Relaxed structures: K2SnBr6

The crystal structure of K2SnBr6 was changed from Fm-3m to P21/c or P4/mnc. The composition was held, and the atoms and the lattice relaxed within each structure's symmetry.

K2SnBr6 (P21/c), relaxed in PBE:
{"group": "P2_1/c", "cell": {"a": 7.647, "b": 8.001, "c": 13.087, "beta": 125.15}, "sites": [["Br", "4e", 0.1614, 0.5107, 0.7413], ["Br", "4e", 0.2211, 0.2219, 0.5369], ["Br", "4e", 0.3256, 0.6847, 0.5426], ["K", "4e", 0.2705, 0.5751, 0.2515], ["Sn", "2a", 0, 0, 0]]}
